Ir2AgCuAl6 (P3m1)

This crystal was modelled from Ni2AgCuAl6 (P3m1; itself made from Al3Ni2 by substitution) by replacing Ni by Ir.

We optimised the atoms and lattice with plane-wave r2SCAN in VASP, keeping the symmetry. For comparison we relaxed it with PBEsol (GPAW) and the machine-learned potential MACE-MPA-0.

Computing times, on virtual CPUs of a shared Intel Xeon server
Method | k-points | One run
r2SCAN (VASP) | 8×8×3 | not given
r2SCAN (GPAW) | 8×8×3 | 1.9 min on 6 CPUs
PBEsol (GPAW) | 8×8×3 | 2.3 min on 2 CPUs
rMS-RPBEl (VASP) | 8×8×3 | not given
MACE-MPA-0 | n/a | under 1 s on 1 CPU
One run is the wall time to compute the 10-atom cell from scratch, at fixed geometry with those k-points, plus any analysis of its bands, orbitals and charges, which differs between methods.

The density of states is a broadened average over interpolated bands, and can be 20% or more from the value at the Fermi level itself.

The crystal is trigonal, P3m1 (No. 156), with a = 4.176 Å, c = 10.438 Å. Its sites are Al 1a (0, 0, 0.0245), 1b (1/3, 2/3, 0.3272), 1c (2/3, 1/3, 0.1815), 1a (0, 0, 0.4966), 1b (1/3, 2/3, 0.8134), 1c (2/3, 1/3, 0.6646); Ir 1c (2/3, 1/3, 0.4134), 1b (1/3, 2/3, 0.5804); Cu 1b (1/3, 2/3, 0.0762); Ag 1c (2/3, 1/3, 0.9220).

Method | Formation energy (eV/atom) | Volume per atom (Å³) | Bulk modulus (GPa) | Density of states at E_F (states/eV per atom)
r2SCAN | −0.535 | 15.77 | n/a | 0.23
PBEsol | −0.461 | 15.74 | n/a | 0.25
MACE-MPA-0 | −0.462 | 16.03 | 125 | n/a

It has no band gap in r2SCAN.

At 0 K, MACE-MPA-0 finds no imaginary vibration in a supercell of 40 atoms.